Tetragonal LaPdPtGe2 from first principles

LaPdPtGe2 was derived from CaPdPtGe2 (I-4m2) by replacing Ca by La.

How was it computed?
r2SCAN: meta-GGA DFT (our DFT code), gave the structure
HSE06: hybrid DFT (our DFT code), relaxed for itself
PBEsol: plane-wave DFT (our DFT code), relaxed for itself
MACE-MPA-0: machine-learned potential, relaxed for itself

Computing times, on virtual CPUs of a shared Intel Xeon server
Method | k-points | One run
r2SCAN (our DFT code) | 8×8×8 | 2.1 min on 1 CPU
r2SCAN (VASP) | 8×8×8 | not given
PBEsol (our DFT code) | 8×8×8 | 80 s on 1 CPU
r2SCAN+SOC (our DFT code) | 8×8×8 | 3.9 min on 2 CPUs
HSE12 (our DFT code) | 7×7×7 | 2.9 min on 4 CPUs
HSE06 (our DFT code) | 7×7×7 | 2.8 min on 4 CPUs
MACE-MPA-0 | n/a | under 1 s on 1 CPU
PBEsol+DMFT (w2dynamics) | 10×10×10 | not given
One run is the wall time to compute the 5-atom cell from scratch, at fixed geometry with those k-points, plus any analysis of its bands, orbitals and charges, which differs between methods. DMFT's k-points and times are for primitive cells, which can have fewer atoms, and one run covers its bands and all the iterations of its loop.

A machine-learned potential finds that this structure, once disturbed, distorts and gains at least 8 meV per atom. HSE06 tends to make a metal's bands too wide and its moments too large, so a GGA is often nearer to measurement. The density of states is a broadened average over interpolated bands, and can be 20% or more from the value at the Fermi level itself.

Where are the atoms?
The crystal is tetragonal (I-4m2). Its primitive cell in extended XYZ format, in Å:
5
Lattice="0 -4.3985 0 -4.3985 0 0 2.1992 -2.1992 -5.0532" pbc="T T T"
La 0 0 0
Ge -2.199 -2.199 -1.272
Ge 0 -4.398 -3.781
Pd 0 -2.199 -2.527
Pt -2.199 -4.398 -2.527

What does the calculation predict?
Formation energy (eV/atom): r2SCAN gives −0.923, HSE06 gives −1.022, PBEsol gives −0.899, MACE-MPA-0 gives −0.890
Volume per atom (Å³): r2SCAN gives 19.55, HSE06 gives 19.41, PBEsol gives 19.06, MACE-MPA-0 gives 19.68
Bulk modulus (GPa): HSE06 gives 120, MACE-MPA-0 gives 98
Density of states at E_F (states/eV per atom): r2SCAN gives 0.56, HSE06 gives 0.43, PBEsol gives 0.62
Shear modulus (GPa): HSE06 gives 47, MACE-MPA-0 gives 31
Debye temperature from elasticity (K): HSE06 gives 268, MACE-MPA-0 gives 220
Highest phonon at Γ (cm⁻¹): HSE06 gives 229, MACE-MPA-0 gives 182

It has no band gap in r2SCAN. It has none in HSE12 or HSE06 either. Dynamical mean-field theory (PBEsol+DMFT in w2dynamics; U = 5.1 eV and J = 0.7 eV on Pd d; no 4f states) describes the paramagnet at 600 K. Such results depend on U and J. The paramagnet is a Fermi liquid. It has a mass enhancement of 1.0 and no large unscreened d moment.

What is known of its stability?
At 0 K, HSE06 finds no imaginary vibration at the zone centre.